Relaxed structures: ZnP2

In ZnP2, one P atom in 16 (site 3 of 4) was replaced by Al, Ga or Pb. All runs used one cell of 24 atoms, in which the atoms and the lattice relaxed.

ZnP2 (P21/c), relaxed in r2SCAN+SOC:
{"group": "P2_1/c", "cell": {"a": 8.803, "b": 7.268, "c": 7.539, "beta": 102.37}, "sites": [["P", "4e", 0.0764, 0.7438, 0.8949], ["P", "4e", 0.235, 0.5193, 0.4401], ["P", "4e", 0.2421, 0.5158, 0.9281], ["P", "4e", 0.3756, 0.5733, 0.7165], ["Zn", "4e", 0.0821, 0.2471, 0.3944], ["Zn", "4e", 0.3923, 0.5961, 0.2243]]}

Al substituting for P (site 3 of 4) in ZnP2 (P21/c), 1 in 16, relaxed in r2SCAN:
24
Lattice="-0.0047 7.3696 -0.033 -1.6891 -0.0325 7.3794 8.8457 -0.0057 -0.0852" pbc="T T T"
P 6.586 0.153 0.371
P 6.577 3.556 0.442
Zn 7.877 5.539 0.641
P 7.932 1.85 0.733
P 2.935 6.803 1.544
Zn 3.132 4.427 1.851
Zn 4.877 0.706 1.976
P 5.065 3.109 2.016
Zn 0.058 1.806 2.927
P -0.022 5.578 2.871
P 1.398 7.237 3.082
P 1.286 3.843 3.184
P 5.894 3.513 4.05
P 5.749 0.136 4.16
P 7.203 1.781 4.442
Zn 7.075 5.559 4.351
P 2.268 4.284 5.128
Zn 2.265 6.659 5.247
Zn 4.126 2.972 5.596
P 4.196 0.568 5.689
Al 0.579 3.674 6.63
P -0.912 5.447 6.583
Zn -0.797 1.671 6.756
P 0.477 7.107 6.864

Al substituting for P (site 3 of 4) in ZnP2 (P21/c), 1 in 16, relaxed in PBEsol:
24
Lattice="-0.015 7.2528 -0.0218 -1.6658 -0.0187 7.3284 8.8648 -0.0179 -0.0524" pbc="T T T"
P 6.588 0.127 0.407
P 6.577 3.519 0.458
Zn 7.898 5.453 0.688
P 7.931 1.824 0.762
P 2.943 6.711 1.57
Zn 3.136 4.346 1.797
Zn 4.889 0.697 1.987
P 5.074 3.072 2.037
Zn 0.061 1.783 2.898
P -0.003 5.487 2.865
P 1.408 7.148 3.098
P 1.311 3.763 3.151
P 5.771 0.11 4.139
P 5.915 3.472 4.059
P 7.226 1.748 4.418
Zn 7.12 5.466 4.36
P 2.278 4.191 5.103
Zn 2.283 6.552 5.236
Zn 4.157 2.936 5.581
P 4.227 0.552 5.672
P -0.897 5.36 6.552
Zn -0.853 1.632 6.666
Al 0.657 3.624 6.708
P 0.51 7.022 6.836

Al substituting for P (site 3 of 4) in ZnP2 (P21/c), 1 in 16, relaxed in r2SCAN+SOC:
24
Lattice="0.0029 7.3862 -0.0235 -1.6903 -0.0249 7.3762 8.8399 0.0033 -0.088" pbc="T T T"
P 6.583 0.165 0.37
P 6.579 3.57 0.44
Zn 7.874 5.559 0.647
P 7.932 1.862 0.727
P 2.937 6.833 1.551
Zn 3.148 4.472 1.886
Zn 4.874 0.718 1.972
P 5.064 3.124 2.013
Zn 0.057 1.816 2.926
P -0.021 5.598 2.881
P 1.4 7.26 3.09
P 1.287 3.861 3.19
P 5.894 3.524 4.048
P 5.74 0.143 4.156
P 7.196 1.785 4.438
Zn 7.073 5.576 4.362
P 2.277 4.312 5.129
Zn 2.266 6.687 5.256
Zn 4.127 2.987 5.594
P 4.188 0.584 5.684
Al 0.569 3.671 6.599
P -0.901 5.458 6.598
Zn -0.792 1.682 6.751
P 0.476 7.127 6.868

Ga substituting for P (site 3 of 4) in ZnP2 (P21/c), 1 in 16, relaxed in r2SCAN:
24
Lattice="0.0245 7.4101 0.0126 -1.6852 0.0068 7.3645 8.829 0.0296 -0.0841" pbc="T T T"
P 6.589 0.205 0.38
P 6.587 3.619 0.443
P 7.941 1.909 0.718
Zn 7.885 5.608 0.693
P 2.95 6.915 1.589
Zn 4.87 0.762 1.971
P 5.068 3.173 2.015
Zn 3.202 4.593 1.985
Zn 0.066 1.855 2.919
P -0.01 5.651 2.926
P 1.411 7.318 3.13
P 1.304 3.914 3.212
P 5.902 3.555 4.053
P 5.714 0.154 4.152
P 7.173 1.789 4.412
Zn 7.09 5.609 4.437
P 2.293 4.374 5.152
Zn 2.282 6.746 5.294
Zn 4.132 3.036 5.595
P 4.177 0.633 5.686
Ga 0.542 3.611 6.501
Zn -0.798 1.693 6.689
P -0.837 5.465 6.672
P 0.49 7.172 6.892

Ga substituting for P (site 3 of 4) in ZnP2 (P21/c), 1 in 16, relaxed in PBEsol:
24
Lattice="-0.0156 7.2472 -0.0204 -1.6694 -0.0171 7.3194 8.8623 -0.0186 -0.0572" pbc="T T T"
P 6.591 0.127 0.403
P 6.578 3.519 0.449
Zn 7.904 5.449 0.679
P 7.931 1.825 0.756
P 2.941 6.707 1.566
Zn 3.125 4.34 1.787
Zn 4.888 0.695 1.979
P 5.069 3.07 2.021
Zn 0.06 1.784 2.897
P -0.004 5.484 2.864
P 1.407 7.144 3.095
P 1.308 3.761 3.161
P 5.902 3.475 4.045
P 5.768 0.112 4.132
P 7.217 1.755 4.405
Zn 7.116 5.462 4.352
P 2.262 4.186 5.115
Zn 2.282 6.545 5.23
Zn 4.146 2.936 5.568
P 4.223 0.554 5.662
P -0.887 5.356 6.545
Zn -0.853 1.638 6.657
Ga 0.645 3.591 6.712
P 0.508 7.021 6.823

Ga substituting for P (site 3 of 4) in ZnP2 (P21/c), 1 in 16, relaxed in r2SCAN+SOC:
24
Lattice="0.0245 7.4094 0.0127 -1.6847 0.0069 7.3644 8.8291 0.0296 -0.0836" pbc="T T T"
P 6.589 0.205 0.38
P 6.587 3.619 0.444
P 7.941 1.909 0.719
Zn 7.885 5.607 0.694
P 2.95 6.915 1.589
Zn 4.87 0.762 1.971
P 5.068 3.173 2.016
Zn 3.202 4.592 1.985
Zn 0.066 1.855 2.918
P -0.01 5.65 2.926
P 1.411 7.318 3.13
P 1.305 3.913 3.212
P 5.902 3.554 4.054
P 5.714 0.154 4.152
P 7.174 1.789 4.412
Zn 7.09 5.609 4.438
P 2.293 4.373 5.152
Zn 2.283 6.746 5.294
Zn 4.132 3.036 5.595
P 4.177 0.633 5.687
Ga 0.541 3.611 6.5
Zn -0.797 1.693 6.689
P -0.837 5.465 6.673
P 0.491 7.172 6.893

Pb substituting for P (site 3 of 4) in ZnP2 (P21/c), 1 in 16, relaxed in r2SCAN:
24
Lattice="0.0179 7.3321 0.0131 -1.6351 0.0092 7.384 8.9694 0.0214 0.0071" pbc="T T T"
P 6.647 0.19 0.451
P 6.665 3.612 0.53
P 8.005 1.89 0.793
Zn 8.011 5.562 0.783
P 2.996 6.89 1.632
Zn 4.934 0.8 2.041
Zn 3.321 4.574 1.967
P 5.198 3.201 2.168
Zn 0.087 1.853 2.877
P 0.053 5.596 2.913
P 1.381 3.87 3.18
P 1.45 7.278 3.155
P 5.824 0.126 4.193
P 6.087 3.529 4.167
P 7.314 1.739 4.443
Zn 7.278 5.562 4.508
P 2.413 4.314 5.088
Zn 2.352 6.69 5.32
Zn 4.277 3.032 5.661
P 4.302 0.613 5.757
Zn -0.942 1.529 6.606
P -0.834 5.4 6.65
P 0.548 7.075 6.942
Pb 0.859 3.43 7.025

Pb substituting for P (site 3 of 4) in ZnP2 (P21/c), 1 in 16, relaxed in PBEsol:
24
Lattice="0.0191 7.2795 0.0159 -1.6241 0.0117 7.3346 8.923 0.0229 0.0102" pbc="T T T"
P 6.607 0.188 0.457
P 6.621 3.603 0.516
P 7.963 1.889 0.79
Zn 7.968 5.53 0.779
P 2.989 6.843 1.627
Zn 4.908 0.797 2.029
Zn 3.309 4.552 1.975
P 5.164 3.174 2.157
Zn 0.087 1.848 2.852
P 0.042 5.564 2.892
P 1.369 3.84 3.148
P 1.443 7.239 3.145
P 5.793 0.119 4.158
P 6.059 3.512 4.151
P 7.288 1.723 4.414
Zn 7.244 5.526 4.491
P 2.405 4.295 5.05
Zn 2.342 6.653 5.287
Zn 4.256 3.016 5.623
P 4.276 0.621 5.718
Zn -0.941 1.511 6.563
P -0.818 5.33 6.614
P 0.552 7.019 6.89
Pb 0.89 3.376 7

Pb substituting for P (site 3 of 4) in ZnP2 (P21/c), 1 in 16, relaxed in r2SCAN+SOC:
24
Lattice="0.0163 7.3332 0.0121 -1.6365 0.0086 7.3868 8.9633 0.0195 0.0041" pbc="T T T"
P 6.644 0.188 0.449
P 6.66 3.608 0.528
P 8.003 1.888 0.791
Zn 8.003 5.56 0.783
P 2.994 6.885 1.631
Zn 4.93 0.797 2.04
Zn 3.311 4.565 1.956
P 5.192 3.197 2.165
Zn 0.086 1.851 2.879
P 0.051 5.594 2.914
P 1.379 3.868 3.185
P 1.448 7.276 3.154
P 5.819 0.124 4.193
P 6.079 3.526 4.164
P 7.309 1.737 4.444
Zn 7.269 5.56 4.504
P 2.409 4.313 5.09
Zn 2.346 6.689 5.321
Zn 4.271 3.028 5.663
P 4.298 0.609 5.759
Zn -0.936 1.538 6.61
P -0.841 5.411 6.651
P 0.545 7.079 6.943
Pb 0.848 3.442 7.019
